Relaxed structures: ZrTiSi4

Biaxial strain was applied to ZrTiSi4 in the (001) plane. Positive strain is tensile. Indices refer to the conventional cell of the ordered crystal (F222). The atoms and the rest of the lattice relaxed, so that the only stress is the imposed one.

ZrTiSi4 (F222), +0.8% biaxial strain in the (001) plane, relaxed in PBE (GPAW):
{"group": "F222", "cell": {"a": 5.007, "b": 8.56, "c": 8.79}, "sites": [["Si", "8f", 0, 0.1562, 0], ["Si", "8i", 0.25, 0.09, 0.25], ["Ti", "4b", 0, 0, 0.5], ["Zr", "4d", 0.25, 0.25, 0.75]]}

ZrTiSi4 (F222), +1.6% biaxial strain in the (001) plane, relaxed in PBE (GPAW):
{"group": "F222", "cell": {"a": 5.047, "b": 8.628, "c": 8.766}, "sites": [["Si", "8f", 0, 0.156, 0], ["Si", "8i", 0.25, 0.0898, 0.25], ["Ti", "4b", 0, 0, 0.5], ["Zr", "4d", 0.25, 0.25, 0.75]]}

ZrTiSi4 (F222), +2.4% biaxial strain in the (001) plane, relaxed in PBE (GPAW):
{"group": "F222", "cell": {"a": 5.086, "b": 8.696, "c": 8.739}, "sites": [["Si", "8f", 0, 0.156, 0], ["Si", "8i", 0.25, 0.0894, 0.25], ["Ti", "4b", 0, 0, 0.5], ["Zr", "4d", 0.25, 0.25, 0.75]]}

ZrTiSi4 (F222), +2.4% biaxial strain in the (001) plane, other dimensions held, relaxed in PBE (GPAW):
{"group": "F222", "cell": {"a": 5.086, "b": 8.696, "c": 8.814}, "sites": [["Si", "8f", 0, 0.1558, 0], ["Si", "8i", 0.25, 0.09, 0.25], ["Ti", "4b", 0, 0, 0.5], ["Zr", "4d", 0.25, 0.25, 0.75]]}
